Relaxed structures: PtNi

In PtNi, the spins of the Ni atoms were started parallel, alternating in sign from one plane of Ni to the next, or absent. The atoms, the lattice and the sizes of the moments relaxed in each state.

PtNi (R-3m), spins ferromagnetic, relaxed in PBEsol (VASP):
{"group": "R-3m", "cell": {"a": 2.676, "c": 12.571}, "sites": [["Ni", "3b", 0, 0, 0.5], ["Pt", "3a", 0, 0, 0]]}

PtNi (R-3m), spins ferromagnetic, relaxed in LDA (SIESTA):
{"group": "R-3m", "cell": {"a": 2.66, "c": 12.434}, "sites": [["Ni", "3b", 0, 0, 0.5], ["Pt", "3a", 0, 0, 0]]}

PtNi (R-3m), spins alternating (0001) planes, relaxed in PBEsol (VASP):
{"group": "R-3m", "cell": {"a": 2.676, "c": 12.525}, "sites": [["Ni", "3b", 0, 0, 0.5], ["Pt", "3a", 0, 0, 0]]}

PtNi (started in R-3m), spins alternating (11-20) planes, relaxed in PBEsol (VASP):
{"group": "C2/m", "cell": {"a": 4.641, "b": 2.676, "c": 4.441, "beta": 110.3}, "sites": [["Ni", "2d", 0, 0.5, 0.5], ["Pt", "2a", 0, 0, 0]]}

PtNi (started in R-3m), spins alternating (10-11) planes, relaxed in PBEsol (VASP):
{"group": "C2/m", "cell": {"a": 4.643, "b": 2.678, "c": 4.436, "beta": 110.46}, "sites": [["Ni", "2d", 0, 0.5, 0.5], ["Pt", "2a", 0, 0, 0]]}

PtNi (R-3m), no spin, relaxed in PBEsol (VASP):
{"group": "R-3m", "cell": {"a": 2.678, "c": 12.471}, "sites": [["Ni", "3b", 0, 0, 0.5], ["Pt", "3a", 0, 0, 0]]}

PtNi (R-3m), no spin, relaxed in LDA (SIESTA):
{"group": "R-3m", "cell": {"a": 2.661, "c": 12.382}, "sites": [["Ni", "3b", 0, 0, 0.5], ["Pt", "3a", 0, 0, 0]]}
